Relaxed structures: Ga3Al2BN6

Hydrostatic pressure was applied to Ga3Al2BN6. The atoms and the lattice relaxed at each pressure.

Ga3Al2BN6 (Cm), at 2 GPa, relaxed in PBEsol (VASP):
{"group": "Cm", "cell": {"a": 11.195, "b": 3.044, "c": 7.307, "beta": 105.38}, "sites": [["Al", "2a", 0.0614, 0, 0.6049], ["Al", "2a", 0.4389, 0, 0.8756], ["B", "2a", 0.2796, 0.5, 0.5689], ["Ga", "2a", 0.113, 0, 0.2269], ["Ga", "2a", 0.224, 0.5, 0.9379], ["Ga", "2a", 0.384, 0, 0.2896], ["N", "2a", 0.0927, 0.5, 0.0587], ["N", "2a", 0.1659, 0.5, 0.6645], ["N", "2a", 0.2647, 0, 0.4403], ["N", "2a", 0.3236, 0, 0.0176], ["N", "2a", 0.4167, 0.5, 0.7134], ["N", "2a", 0.4854, 0.5, 0.3517]]}

Ga3Al2BN6 (Cm), at 4 GPa, relaxed in PBEsol (VASP):
{"group": "Cm", "cell": {"a": 11.163, "b": 3.033, "c": 7.287, "beta": 105.38}, "sites": [["Al", "2a", 0.0613, 0, 0.6052], ["Al", "2a", 0.439, 0, 0.8755], ["B", "2a", 0.2796, 0.5, 0.5686], ["Ga", "2a", 0.113, 0, 0.227], ["Ga", "2a", 0.224, 0.5, 0.9377], ["Ga", "2a", 0.3839, 0, 0.2897], ["N", "2a", 0.0928, 0.5, 0.0587], ["N", "2a", 0.1659, 0.5, 0.6645], ["N", "2a", 0.2646, 0, 0.4404], ["N", "2a", 0.3237, 0, 0.0177], ["N", "2a", 0.4167, 0.5, 0.7133], ["N", "2a", 0.4854, 0.5, 0.3518]]}

Ga3Al2BN6 (Cm), at 6 GPa, relaxed in PBEsol (VASP):
{"group": "Cm", "cell": {"a": 11.133, "b": 3.023, "c": 7.267, "beta": 105.38}, "sites": [["Al", "2a", 0.0612, 0, 0.6054], ["Al", "2a", 0.4391, 0, 0.8755], ["B", "2a", 0.2795, 0.5, 0.5684], ["Ga", "2a", 0.1131, 0, 0.2271], ["Ga", "2a", 0.224, 0.5, 0.9376], ["Ga", "2a", 0.3838, 0, 0.2897], ["N", "2a", 0.0928, 0.5, 0.0586], ["N", "2a", 0.1659, 0.5, 0.6644], ["N", "2a", 0.2646, 0, 0.4406], ["N", "2a", 0.3238, 0, 0.0178], ["N", "2a", 0.4168, 0.5, 0.7132], ["N", "2a", 0.4854, 0.5, 0.3518]]}
